Relaxed structures: FeCoB2

Biaxial strain was applied to FeCoB2 in the (010) plane. Positive strain is tensile. Indices refer to the conventional cell of the ordered crystal (P21/m). The atoms and the rest of the lattice relaxed, so that the only stress is the imposed one.

FeCoB2 (P21/m), spin-polarized, relaxed in PBEsol (VASP):
{"group": "P2_1/m", "cell": {"a": 3.899, "b": 3.034, "c": 5.511, "beta": 110.42}, "sites": [["B", "2e", 0.1396, 0.75, 0.2872], ["B", "2e", 0.3609, 0.25, 0.2133], ["Co", "2e", 0.2072, 0.75, 0.9291], ["Fe", "2e", 0.291, 0.25, 0.5707]]}

FeCoB2 (P21/m), -1.2% biaxial strain in the (010) plane, spin-polarized, relaxed in PBEsol (VASP):
{"group": "P2_1/m", "cell": {"a": 3.852, "b": 3.074, "c": 5.444, "beta": 110.42}, "sites": [["B", "2e", 0.1377, 0.75, 0.2863], ["B", "2e", 0.3603, 0.25, 0.212], ["Co", "2e", 0.2927, 0.25, 0.5713], ["Fe", "2e", 0.2093, 0.75, 0.9294]]}

FeCoB2 (P21/m), +1.2% biaxial strain in the (010) plane, spin-polarized, relaxed in PBEsol (VASP):
{"group": "P2_1/m", "cell": {"a": 3.946, "b": 2.995, "c": 5.577, "beta": 110.42}, "sites": [["B", "2e", 0.1401, 0.75, 0.7872], ["B", "2e", 0.3603, 0.25, 0.7136], ["Co", "2e", 0.293, 0.25, 0.0708], ["Fe", "2e", 0.2087, 0.75, 0.4294]]}

FeCoB2 (P21/m), +2.4% biaxial strain in the (010) plane, spin-polarized, relaxed in PBEsol (VASP):
{"group": "P2_1/m", "cell": {"a": 3.992, "b": 2.959, "c": 5.643, "beta": 110.42}, "sites": [["B", "2e", 0.14, 0.75, 0.2858], ["B", "2e", 0.3591, 0.25, 0.2125], ["Co", "2e", 0.2067, 0.75, 0.9292], ["Fe", "2e", 0.2917, 0.25, 0.5703]]}

FeCoB2 (P21/m), +2.4% biaxial strain in the (010) plane, other dimensions held, spin-polarized, relaxed in PBEsol (VASP):
{"group": "P2_1/m", "cell": {"a": 3.992, "b": 3.034, "c": 5.643, "beta": 110.42}, "sites": [["B", "2e", 0.141, 0.75, 0.7868], ["B", "2e", 0.3594, 0.25, 0.7139], ["Co", "2e", 0.2942, 0.25, 0.0705], ["Fe", "2e", 0.2079, 0.75, 0.4295]]}
